Crystal record: Ta2RuRh (Fm-3m)

This crystal was modelled from Ti2RuRh (Fm-3m) by replacing Ti by Ta.

Method
Structure relaxed by r2SCAN in our DFT code. Relaxed separately: PBEsol (our DFT code).

Computing times, on virtual CPUs of a shared AMD EPYC server
Method | k-points | One run
r2SCAN (our DFT code) | 10×10×10 | 19 s on 1 CPU
PBEsol (our DFT code) | 10×10×10 | 16 s on 1 CPU
SCAN (VASP) | 10×10×10 | not given
HSE06 (our DFT code) | 8×8×8 | 31 s on 4 CPUs
RPA@r2SCAN (VASP) | n/a | not given
One run is the wall time to compute the 4-atom cell from scratch, at fixed geometry with those k-points, plus any analysis of its bands, orbitals and charges, which differs between methods. The RPA's time for a cell covers about twenty starts of its program, on the primitive cell and several k-meshes, which count as one run.

A machine-learned potential finds that this structure, once disturbed, distorts and gains at least 121 meV per atom. The plasma energy is the unscreened one, from the bands' slopes on the Fermi surface, which was sampled on a fine grid of its own, and not on the k-mesh. It is not the plasmon's energy, which is shifted by transitions between bands. Among metals that have been measured, Drude fits to optical data mostly come within 10% of such values for simple and noble metals. They are up to about 40% lower for transition metals and their compounds, and lower still for strongly correlated ones. Spin-orbit coupling can matter with Ta: in tests on metals with 5d elements, it lowered the plasma energy by 5% typically and 17% at most. The product ρλ of resistivity and mean free path follows from the Fermi surface alone, which was sampled on a fine grid of its own, and not on the k-mesh. It assumes one mean free path λ for all electrons, and gives neither ρ nor λ by itself. The smaller it is, the less resistivity a thin film's or wire's surfaces add. As a guide to real films it is rough: among metals that have been measured, fits to resistivity against thickness match it for some, and are larger for most, at times tenfold. Spin-orbit coupling can matter with Ta: in tests on W and Pt, it raised ρλ by 10 to 25%.

Structure
{"space_group": "Fm-3m (No. 225)", "abc_angstrom": [6.33, 6.33, 6.33], "angles": [90, 90, 90], "sites": [["Ta", "8c", 0.25, 0.25, 0.25], ["Ru", "4a", 0, 0, 0], ["Rh", "4b", 0, 0, 0.5]]}

Stability
At 0 K, PBEsol finds it unstable against strain. The RPA's numerical error is about 5 meV per atom in a crystal with a clear gap and 15 in one without, or at times three times that, so it doesn't resolve smaller differences. In RPA@r2SCAN (VASP), at the r2SCAN geometry, this crystal's formation energy from the elements is −0.259 eV/atom.

Properties
Property | Method and value
Formation energy (eV/atom) | r2SCAN gives −0.276, PBEsol gives −0.238
Volume per atom (Å³) | r2SCAN gives 15.85, PBEsol gives 15.62
Drude plasma energy (mean over directions), in eV | r2SCAN gives 5.85, PBEsol gives 6.06
Resistivity times mean free path, ρλ (mean over directions), in 10⁻¹⁶ Ω m² | r2SCAN gives 5.99, PBEsol gives 5.38

It has no band gap in r2SCAN, and the states at the Fermi level are mainly Ta d, Rh d and Ru d. It has none in HSE06 either. The hybrid M06-SX in the program VASP has no result, as it failed a test of convergence.